Relaxed structures: Rh3Cu3S8

One point defect at a time was put into Rh3Cu3S8: S vacancy (next to 2 Cu and 2 Rh); Rh-on-Cu antisite (4-fold site). The perfect cell has 28 atoms. Its lattice was held, and the atoms relaxed.

Rh3Cu3S8 (R-3m), relaxed in PBEsol:
{"group": "R-3m", "cell": {"a": 6.89, "c": 16.684}, "sites": [["Cu", "3a", 0, 0, 0], ["Cu", "6c", 0, 0, 0.3764], ["Rh", "9d", 0, 0.5, 0.5], ["S", "6c", 0, 0, 0.2406], ["S", "18h", 0.0231, 0.5115, 0.7532]]}

A neutral S vacancy (next to 2 Cu and 2 Rh) in Rh3Cu3S8 (R-3m), 28-atom cell, relaxed in r2SCAN:
27
Lattice="-3.4688 6.0081 0 3.4688 6.0081 0 0 -4.0054 -11.2731" pbc="T T T"
Cu -3.457 1.996 -11.26
Cu -0.004 0.002 -10.538
S -0.018 -2.145 -9.82
S -1.843 1.064 -9.766
S 1.849 1.088 -9.82
S -0.001 4.006 -9.714
Rh -1.749 3.025 -8.455
Rh 1.716 3.015 -8.46
Rh -0.026 6.01 -8.455
S -1.722 4.999 -7.164
S -0.007 8.015 -7.217
S -0.011 2.21 -7.048
S 1.549 4.913 -7.048
Cu -0.066 0.038 -6.361
Cu -0.067 4.044 -5.637
Cu 0.45 7.751 -5.088
S -1.543 3.078 -4.159
S 0.032 5.805 -4.159
S -0.019 0.011 -4.073
Rh -1.745 5.013 -2.82
Rh -0.069 1.999 -2.744
Rh 1.703 5.069 -2.744
S -0.008 4.01 -1.564
S -1.862 6.947 -1.475
S 1.845 6.946 -1.475
S -0.01 10.155 -1.475
Cu 0.002 8.01 -0.749

A neutral S vacancy (next to 2 Cu and 2 Rh) in Rh3Cu3S8 (R-3m), 28-atom cell, relaxed in PBEsol:
27
Lattice="-3.4449 5.9668 0 3.4449 5.9668 0 0 -3.9779 -11.1227" pbc="T T T"
Cu -0.008 0.005 -10.397
S -0.016 -2.126 -9.689
S 1.833 1.076 -9.689
S -1.84 1.062 -9.649
S 0.004 3.976 -9.581
Rh 1.709 2.991 -8.351
Rh -1.731 3.005 -8.347
Rh -0.023 5.964 -8.347
S -1.697 4.958 -7.053
S 0 7.956 -7.132
S -0.01 2.194 -6.957
S 1.54 4.878 -6.957
Cu -0.066 0.038 -6.277
Cu -0.063 4.014 -5.548
Cu 0.443 7.7 -5.017
S -1.538 3.06 -4.096
S 0.026 5.768 -4.096
S -0.032 0.019 -4.012
Rh -1.739 4.982 -2.781
Rh -0.061 2.003 -2.709
Rh 1.68 5.018 -2.709
S -0.016 3.987 -1.542
S -1.844 6.912 -1.463
S -0.018 10.074 -1.463
S 1.841 6.893 -1.444
Cu 0.012 7.949 -0.734
Cu -3.434 5.961 0.001

A neutral Rh-on-Cu antisite (4-fold site) in Rh3Cu3S8 (R-3m), 28-atom cell, relaxed in r2SCAN:
28
Lattice="-3.4688 6.0081 0 3.4688 6.0081 0 0 -4.0054 -11.2731" pbc="T T T"
Cu 0 8.011 -11.262
Cu 0 0 -10.542
S 0 -2.142 -9.805
S -1.855 1.071 -9.805
S 1.855 1.071 -9.805
S 0 4.005 -9.703
Rh -1.728 3.008 -8.442
Rh 1.728 3.008 -8.442
Rh 0 6.001 -8.442
S 0 8.011 -7.216
S 0 2.138 -7.095
S -1.617 4.939 -7.095
S 1.617 4.939 -7.095
Cu 0 0 -6.366
Cu 0 4.005 -5.65
Rh 0 8.011 -4.932
S -1.633 3.063 -4.168
S 1.633 3.063 -4.168
S 0 5.891 -4.168
S 0 0 -4.088
Rh 0 1.992 -2.825
Rh -1.743 5.012 -2.825
Rh 1.743 5.012 -2.825
S 0 4.005 -1.568
S -1.856 6.939 -1.463
S 1.856 6.939 -1.463
S 0 10.154 -1.463
Cu 0 8.011 -0.738

A neutral Rh-on-Cu antisite (4-fold site) in Rh3Cu3S8 (R-3m), 28-atom cell, relaxed in PBEsol:
28
Lattice="-3.4449 5.9668 0 3.4449 5.9668 0 0 -3.9779 -11.1227" pbc="T T T"
Cu 0 7.956 -11.117
Cu 0 0 -10.401
S 0 -2.128 -9.677
S -1.843 1.064 -9.677
S 1.843 1.064 -9.677
S 0 3.978 -9.574
Rh -1.717 2.987 -8.332
Rh 1.717 2.987 -8.332
Rh 0 5.96 -8.332
S 0 7.956 -7.13
S 0 2.125 -6.997
S -1.605 4.904 -6.997
S 1.605 4.904 -6.997
Cu 0 0 -6.283
Cu 0 3.978 -5.563
Rh 0 7.956 -4.868
S -1.621 3.042 -4.112
S 1.621 3.042 -4.112
S 0 5.85 -4.112
S 0 0 -4.031
Rh 0 1.983 -2.787
Rh -1.728 4.975 -2.787
Rh 1.728 4.975 -2.787
S 0 3.978 -1.549
S -1.842 6.892 -1.441
S 1.842 6.892 -1.441
S 0 10.083 -1.441
Cu 0 7.956 -0.726
